Monoclinic Ca3Fe2Zn2P4 from first principles

The starting structure is that of Ca3Cu2Zn2P4 (P-3m1), with Cu replaced by Fe.

Method
VASP relaxed the atoms and the lattice in PBE, with PBE PAW potentials (P, Ca_pv, Fe_pv, Zn), a 520 eV cutoff, Gaussian smearing of 0.1 eV and 7×4×2 k-points along the computed cell's own vectors. The spins are collinear and spin–orbit coupling is left out, so no moment has an orbital part. An atom's moment is the part within a sphere round it, so the atoms' moments needn't add up to the cell's. In a test, such moments on V to Ni lay typically 0.2 to 0.4 μB from measured ordered moments. In a test, a search of spin orders like the one below ended with antiparallel spins for three in four known antiferromagnets, and with parallel ones for seven in eight ferromagnets.

Computing times, on virtual CPUs of a shared Intel Xeon server
Method | k-points | Work | Runs | Total CPU time
PBE (VASP) | 7×4×2 | 1 cell of 22 atoms, relaxed | 12 | 9.1 h
A total includes any relaxation, mostly from another method's geometry, and further runs for band edges, spin states, other properties or references, whose cells and meshes can differ.

The PBE formation energy is against the pure elements, each relaxed by the same method, and has no fitted corrections. In a test on known compounds, such values lay typically 0.05 eV per atom from measured enthalpies, and over 0.18 in one case of ten. It doesn't show whether the crystal is stable against other compounds.

Structure
The crystal is monoclinic (C2/m). Its 22-atom cell in POSCAR format:
Ca3Fe2Zn2P4
1.0
3.9782 0 0
0 6.8499 0.0071
0 0.0161 15.3576
P Ca Fe Zn
8 6 4 4
Direct
0.5 0.171 0.8617
0 0.329 0.1383
0.5 0.1673 0.3927
0 0.3327 0.6073
0 0.671 0.8617
0.5 0.829 0.1383
0 0.6673 0.3927
0.5 0.8327 0.6073
0 0.0022 0.2746
0 0 0
0 0.9978 0.7254
0.5 0.5022 0.2746
0.5 0.5 0
0.5 0.4978 0.7254
0.5 0.1596 0.1386
0 0.3404 0.8614
0 0.6596 0.1386
0.5 0.8404 0.8614
0.5 0.1667 0.5593
0 0.3333 0.4407
0 0.6667 0.5593
0.5 0.8333 0.4407

Spin moments in μB, in the same order of atoms:
PBE: −0.01 0.01 0.00 0.00 0.01 −0.01 0.00 0.00 −0.03 −0.06 −0.03 0.03 0.06 0.03 2.10 −2.10 −2.10 2.10 0.00 0.00 0.00 0.00

Results
Property | Method and value
Net spin moment of the 22-atom cell | PBE gives 0.00 μB
Formation energy | PBE gives −0.627 eV/atom
Volume | PBE gives 19.02 Å³ per atom

In PBE the state given has antiparallel spins that cancel, and no gap or one of under 0.1 eV. Its spins started with sizes of 3 μB on Fe. The cell was doubled to hold this order. The crystal was first relaxed from a start with parallel spins, and two other patterns of signs were then tried at that geometry. The lower lay 52 meV per atom of Fe below the first state, so it was relaxed in its turn and is the one given. The first had parallel spins, with a net moment of 9.70 μB for this cell. An order that wasn't tried may lie lower. The relaxation kept the symmetry of the atoms and their starting spins. Any distortions of under 0.02 Å were then averaged out. The crystal started in the space group P-3m1 and ended in C2/m. That change may belong to this one state at 0 K, and need not be seen in a sample.